Hexagonal Rb3Fe2F9 from first principles

The starting structure is that of Cs3Al2F9 (P63/mmc), with Al replaced by Fe, and Cs replaced by Rb.

Method
VASP relaxed the atoms and the lattice in PBE+U, with PBE PAW potentials (F, Fe_pv, Rb_sv), a 520 eV cutoff, Gaussian smearing of 0.05 eV, U = 5.3 eV on Fe d and 4×4×2 k-points along the computed cell's own vectors. r2SCAN was run once at that geometry, with no U, from the same starting spins. The spins are collinear and spin–orbit coupling is left out, so no moment has an orbital part. An atom's moment is the part within a sphere round it, so the atoms' moments needn't add up to the cell's. In a test, such moments on V to Ni lay typically 0.2 to 0.4 μB from measured ordered moments. In a test, a search of spin orders like the one below ended with antiparallel spins for three in four known antiferromagnets, and with parallel ones for seven in eight ferromagnets.

Computing times, on virtual CPUs of a shared Intel Xeon server
Method | k-points | Work | Runs | Total CPU time
PBE+U (VASP) | 4×4×2 | 1 cell of 28 atoms, relaxed | 3 | 2.8 h
r2SCAN (VASP) | 4×4×2 | 1 cell of 28 atoms, fixed geometry | 1 | 2.3 h
A total includes any relaxation, mostly from another method's geometry, and further runs for band edges, spin states, other properties or references, whose cells and meshes can differ.

The PBE+U formation energy is against the pure elements, each relaxed by the same method but with no U on Fe. It includes the fitted corrections of Wang et al. (2021) that the Materials Project uses: −0.462 eV for each F and −2.256 eV for each Fe. In a test on known compounds, such values lay typically 0.05 eV per atom from measured enthalpies, and over 0.18 in one case of ten. It doesn't show whether the crystal is stable against other compounds.

Structure
The crystal is hexagonal, P63/mmc (No. 194), with a = 6.160 Å, c = 14.889 Å. These and the sites are of the conventional cell, and the computed one has 28 atoms.

Element | Site | Position | Spin moment in PBE+U (μB) | Spin moment in r2SCAN (μB)
F | 6h | 0.1383, 0.2767, 1/4 | 0.10 | 0.13
F | 12k | 0.3133, 0.1567, 0.0932 | 0.12 | 0.15
Fe | 4e | 0, 0, 0.1521 | 4.39 | 4.24
Rb | 2d | 2/3, 1/3, 1/4 | 0.00 | 0.00
Rb | 4f | 1/3, 2/3, 0.0604 | 0.00 | 0.00

Results
Net spin moment of the 28-atom cell: PBE+U gives 20.00 μB, r2SCAN gives 20.00 μB
Formation energy: PBE+U gives −2.886 eV/atom
Volume: PBE+U gives 17.47 Å³ per atom

In PBE+U the state given has parallel spins, and a gap at the computed k-points. Its spins started with sizes of 5 μB on Fe. The crystal was first relaxed from a start with parallel spins, and two other patterns of signs were then tried at that geometry. The first state is the one given. The nearest other had antiparallel spins that cancel, and lay within 1 meV per atom of Fe of it, above or below. So small a difference leaves the true order open. The relaxation kept the symmetry of the atoms and their starting spins. Any distortions of under 0.02 Å were then averaged out.